Relaxed structures: Ca2TiSiO6

The Si and Ti atoms of Ca2TiSiO6 were arranged in different patterns on the sites that they share. All patterns used one cell of 20 atoms with 4 of these sites, and the atoms and the lattice relaxed.

Ca2TiSiO6 (Fm-3m), relaxed in PBEsol (Quantum ESPRESSO):
{"group": "Fm-3m", "cell": {"a": 7.405}, "sites": [["Ca", "8c", 0.25, 0.25, 0.25], ["O", "24e", 0, 0, 0.2398], ["Si", "4a", 0, 0, 0], ["Ti", "4b", 0, 0, 0.5]]}

Ca2TiSiO6 (P4/mmm), P4/mmm order with 67% unlike pairs, relaxed in PBEsol (Quantum ESPRESSO):
{"group": "P4/mmm", "cell": {"a": 5.205, "c": 3.767}, "sites": [["Ca", "2e", 0, 0.5, 0.5], ["O", "1b", 0, 0, 0.5], ["O", "1d", 0.5, 0.5, 0.5], ["O", "4j", 0.2385, 0.2385, 0], ["Si", "1a", 0, 0, 0], ["Ti", "1c", 0.5, 0.5, 0]]}

Ca2TiSiO6 (P4/mmm), P4/mmm order with 33% unlike pairs, relaxed in PBEsol (Quantum ESPRESSO):
{"group": "P4/mmm", "cell": {"a": 3.746, "c": 7.331}, "sites": [["Ca", "2h", 0.5, 0.5, 0.2372], ["O", "2e", 0, 0.5, 0.5], ["O", "2f", 0, 0.5, 0], ["O", "2g", 0, 0, 0.2339], ["Si", "1a", 0, 0, 0], ["Ti", "1b", 0, 0, 0.5]]}
